Relaxed structures: Ni4InSb

Films of Ni4InSb with (11-20) faces were cut to different thicknesses. Each has the bulk's composition, and bare surfaces. Indices refer to the conventional cell of the ordered crystal (P-6m2). The in-plane lattice was held at the bulk's, and all atoms relaxed.

The (11-20) surface of Ni4InSb (P-6m2), 4.2 Å film, relaxed in LDA (Quantum ESPRESSO):
12
Lattice="5.1344 0 0 0 7.2581 0 0 0 15.0982" pbc="T T F"
In 2.567 1.411 6.132
Sb 0 5.874 6.213
Ni 2.567 5.793 6.543
Ni 0 1.421 6.559
Ni 1.309 3.638 7.031
Ni 3.826 3.638 7.031
Ni 1.309 0.009 8.067
Ni 3.826 0.009 8.067
Ni 0 5.05 8.54
Ni 2.567 2.164 8.555
Sb 0 2.244 8.885
In 2.567 5.041 8.966

The (11-20) surface of Ni4InSb (P-6m2), 6.3 Å film, relaxed in LDA (Quantum ESPRESSO):
18
Lattice="5.1344 0 0 0 7.2581 0 0 0 17.1964" pbc="T T F"
In 2.567 1.404 6.243
Sb 0 5.778 6.194
Ni 2.567 6.158 6.491
Ni 0 0.953 6.674
Ni 1.307 3.657 6.784
Ni 3.827 3.657 6.784
Ni 1.311 0.026 8.598
Ni 3.823 0.026 8.598
Ni 2.567 2.314 8.598
Sb 0 2.468 8.598
In 2.567 4.932 8.598
Ni 0 5.085 8.598
Ni 1.307 3.657 10.412
Ni 3.827 3.657 10.412
Ni 0 0.953 10.523
Ni 2.567 6.158 10.706
In 2.567 1.404 10.953
Sb 0 5.778 11.002

The (11-20) surface of Ni4InSb (P-6m2), 8.4 Å film, relaxed in LDA (Quantum ESPRESSO):
24
Lattice="5.1344 0 0 0 7.2581 0 0 0 19.2946" pbc="T T F"
In 2.567 1.386 6.166
Sb 0 5.833 6.275
Ni 0 1.032 6.61
Ni 2.567 6.117 6.576
Ni 1.315 3.681 6.757
Ni 3.819 3.681 6.757
Ni 2.567 2.306 8.467
Sb 0 2.482 8.561
Ni 0 4.97 8.631
Ni 1.283 7.246 8.571
Ni 3.852 7.246 8.571
In 2.567 4.827 8.688
In 2.567 1.198 10.607
Ni 0 1.341 10.664
Ni 1.283 3.617 10.723
Ni 3.852 3.617 10.723
Sb 0 6.111 10.733
Ni 2.567 5.935 10.827
Ni 1.315 0.052 12.537
Ni 3.819 0.052 12.537
Ni 2.567 2.488 12.719
Ni 0 4.661 12.685
Sb 0 2.204 13.02
In 2.567 5.015 13.129
